Computed properties of InGaSeTe (C2)

The starting structure is that of InTe (I4/mcm), with half of the Te replaced by Se and half of the In replaced by Ga in one ordered arrangement.

Method
The geometry is from PBE (GPAW, 550 eV cutoff) under symmetry constraints. Single-point runs followed with the hybrid HSE06@PBE (GPAW). Values from the machine-learned potential MACE-MPA-0 follow a separate relaxation.

Computing times, on virtual CPUs of a shared server
Method | k-points | One run
PBE (GPAW) | 4×4×5 | 2.4 min on 2 CPUs
HSE06@PBE (GPAW) | 2×2×3 | 47 s on 2 CPUs
MACE-MPA-0 | n/a | under 1 s on 1 CPU
One run is the wall time to compute the 8-atom cell from scratch, at fixed geometry with those k-points, plus any analysis of its bands, orbitals and charges, which differs between methods.

Spin-orbit coupling is left out of the properties listed below, though the crystal holds Te. In PBE, the valence edge lies off the points of symmetry and was only roughly located, which at times puts the hole mass 10% or more off.

Structure
The crystal is monoclinic (C2). Its primitive cell in POSCAR format:
InGaSeTe
1.0
5.4735 -4.2173 0.1033
5.4735 4.2173 0.1033
-4.3996 0 5.1292
Ga Se In Te
2 2 2 2
Direct
0.9312 0.0688 0
0.5051 0.4949 0
0.8348 0.484 0.9403
0.516 0.1652 0.0597
0.037 0.963 0.5
0.5197 0.4803 0.5
0.5071 0.8507 0.4223
0.1493 0.4929 0.5777

Properties
Property | Method and value
Band gap (eV) | PBE gives 0.42, HSE06@PBE gives 0.87
Formation energy (eV/atom) | PBE gives −0.349, MACE-MPA-0 gives −0.371
Volume per atom (Å³) | PBE gives 30.08, MACE-MPA-0 gives 31.20
Bulk modulus (GPa) | MACE-MPA-0 gives 13
Harmonic-mean electron mass (m_e) | PBE gives 0.560
Harmonic-mean hole mass (m_e) | PBE gives 0.45
Highest TO phonon at Γ (cm⁻¹) | PBE gives 229, MACE-MPA-0 gives 221

In PBE the gap is nearly direct; the conduction edge is mainly Ga p and In p.

Stability
At 0 K, PBE finds it unstable, with imaginary vibration at the zone centre (down to 37i cm⁻¹).